Relaxed structures: HfZrO4

In HfZrO4, every Zr atom was replaced by Sn or W. Each began in the structure of HfZrO4, and the atoms and the lattice relaxed within its symmetry.

HfWO4 (P-4m2), held on the lattice of HfZrO4, relaxed in PBE (VASP):
{"group": "P-4m2", "cell": {"a": 3.605, "c": 5.255}, "sites": [["Hf", "1a", 0, 0, 0], ["O", "2g", 0, 0.5, 0.1968], ["O", "2g", 0, 0.5, 0.6842], ["W", "1c", 0.5, 0.5, 0.5]]}
